Relaxed structures: Au4Ag3

Films of Au4Ag3 were cut with (001), (010) or (110) faces. Each has the bulk's composition, and bare surfaces. Indices refer to the conventional cell of the ordered crystal (Immm). On the cubic axes of the simpler crystal in which Ag and Au aren't told apart, (001) is of the type {110}, (010) is of the type {100} and (110) is of the type {111}. The in-plane lattice was held at the bulk's, and all atoms relaxed.

The (001) surface of Au4Ag3 (Immm), 10.0 Å film, relaxed in r2SCAN:
7
Lattice="4.1557 0 0 0 2.8792 0 0 0 21.5859" pbc="T T F"
Au 0 0 6.528
Ag 2.078 1.44 7.824
Au 0 0 9.365
Ag 2.078 1.44 10.793
Au 0 0 12.221
Ag 2.078 1.44 13.762
Au 0 0 15.058

The (001) surface of Au4Ag3 (Immm), 10.0 Å film, relaxed in PBEsol:
7
Lattice="4.098 0 0 0 2.8531 0 0 0 21.5859" pbc="T T F"
Au 0 0 6.575
Ag 2.049 1.427 7.862
Au 0 0 9.379
Ag 2.049 1.427 10.793
Au 0 0 12.207
Ag 2.049 1.427 13.724
Au 0 0 15.011

The (010) surface of Au4Ag3 (Immm), 10.2 Å film, relaxed in r2SCAN:
35
Lattice="20.3585 0 0 0 2.8792 0 0 0 21.1914" pbc="T T F"
Au 1.437 1.44 6.469
Au 4.305 1.44 6.489
Ag 7.231 1.44 6.503
Ag 10.179 1.44 6.503
Ag 13.128 1.44 6.503
Au 16.053 1.44 6.489
Au 18.921 1.44 6.469
Ag 0 0 8.503
Ag 2.881 0 8.53
Au 5.801 0 8.523
Au 8.716 0 8.515
Au 11.643 0 8.515
Au 14.558 0 8.523
Ag 17.477 0 8.53
Au 1.434 1.44 10.596
Au 4.341 1.44 10.596
Ag 7.266 1.44 10.596
Ag 10.179 1.44 10.596
Ag 13.093 1.44 10.596
Au 16.018 1.44 10.596
Au 18.925 1.44 10.596
Ag 0 0 12.688
Ag 2.881 0 12.661
Au 5.801 0 12.669
Au 8.716 0 12.677
Au 11.643 0 12.677
Au 14.558 0 12.669
Ag 17.477 0 12.661
Au 1.437 1.44 14.723
Au 4.305 1.44 14.702
Ag 7.231 1.44 14.689
Ag 10.179 1.44 14.689
Ag 13.128 1.44 14.689
Au 16.053 1.44 14.702
Au 18.921 1.44 14.723

The (010) surface of Au4Ag3 (Immm), 10.2 Å film, relaxed in PBEsol:
35
Lattice="20.1338 0 0 0 2.8531 0 0 0 21.1914" pbc="T T F"
Au 1.42 1.427 6.527
Au 4.255 1.427 6.549
Au 15.879 1.427 6.549
Au 18.714 1.427 6.527
Ag 7.151 1.427 6.554
Ag 10.067 1.427 6.552
Ag 12.982 1.427 6.554
Ag 0 0 8.536
Au 8.624 0 8.543
Au 11.51 0 8.543
Ag 2.851 0 8.561
Au 5.742 0 8.551
Au 14.391 0 8.551
Ag 17.282 0 8.561
Au 1.418 1.427 10.596
Au 4.293 1.427 10.596
Ag 7.185 1.427 10.596
Ag 10.067 1.427 10.596
Ag 12.949 1.427 10.596
Au 15.841 1.427 10.596
Au 18.716 1.427 10.596
Ag 2.851 0 12.631
Au 5.742 0 12.641
Au 8.624 0 12.648
Au 11.51 0 12.648
Au 14.391 0 12.641
Ag 17.282 0 12.631
Ag 0 0 12.655
Au 4.255 1.427 14.642
Ag 7.151 1.427 14.638
Ag 10.067 1.427 14.64
Ag 12.982 1.427 14.638
Au 15.879 1.427 14.642
Au 1.42 1.427 14.664
Au 18.714 1.427 14.664

The (110) surface of Au4Ag3 (Immm), 11.7 Å film, relaxed in r2SCAN:
35
Lattice="5.0556 0 0 -2.5278 10.1792 0 0 0 22.3815" pbc="T T F"
Ag 1.646 0 6.424
Ag 1.649 2.933 6.42
Ag -0.879 7.246 6.42
Au 4.16 1.449 6.464
Au -0.874 4.338 6.478
Au 1.654 5.841 6.478
Au 1.632 8.73 6.464
Ag 3.321 0 8.82
Au 0.805 1.447 8.825
Ag 3.318 2.908 8.825
Au 0.808 4.339 8.845
Au 3.335 5.84 8.845
Ag 0.79 7.271 8.825
Au -1.723 8.733 8.825
Ag 4.973 0 11.191
Au 2.446 1.446 11.191
Ag -0.082 2.899 11.191
Au 2.446 4.346 11.191
Au -0.082 5.833 11.191
Ag 2.446 7.28 11.191
Au -0.082 8.734 11.191
Au -0.972 4.339 13.537
Au 1.556 5.84 13.537
Ag 1.57 0 13.562
Au 4.086 1.447 13.556
Ag 1.573 2.908 13.557
Ag -0.955 7.271 13.557
Au 1.558 8.733 13.556
Au 0.732 1.449 15.917
Au 0.71 4.338 15.904
Au 3.237 5.841 15.904
Au -1.796 8.73 15.917
Ag 3.246 0 15.957
Ag 3.242 2.933 15.962
Ag 0.714 7.246 15.962

The (110) surface of Au4Ag3 (Immm), 11.7 Å film, relaxed in PBEsol:
35
Lattice="4.9934 0 0 -2.4967 10.0669 0 0 0 22.3815" pbc="T T F"
Ag 1.622 0 6.484
Au 4.107 1.435 6.523
Ag 1.622 2.893 6.478
Au -0.872 4.298 6.529
Au 1.625 5.769 6.529
Ag -0.874 7.174 6.478
Au 1.611 8.632 6.523
Ag 3.274 0 8.849
Au 0.788 1.431 8.852
Ag 3.27 2.875 8.852
Au 0.788 4.295 8.868
Au 3.285 5.772 8.868
Ag 0.774 7.192 8.852
Au -1.709 8.635 8.852
Ag 4.912 0 11.191
Au 2.416 1.432 11.191
Ag -0.081 2.866 11.191
Au 2.416 4.302 11.191
Au -0.081 5.765 11.191
Ag 2.416 7.201 11.191
Au -0.081 8.635 11.191
Ag 1.557 0 13.532
Au 4.043 1.431 13.529
Ag 1.561 2.875 13.529
Au -0.95 4.295 13.514
Au 1.547 5.772 13.514
Ag -0.936 7.192 13.529
Au 1.546 8.635 13.529
Ag 3.209 0 15.897
Au 0.724 1.435 15.858
Ag 3.209 2.893 15.904
Au 0.71 4.298 15.852
Au 3.206 5.769 15.852
Ag 0.712 7.174 15.904
Au -1.773 8.632 15.858
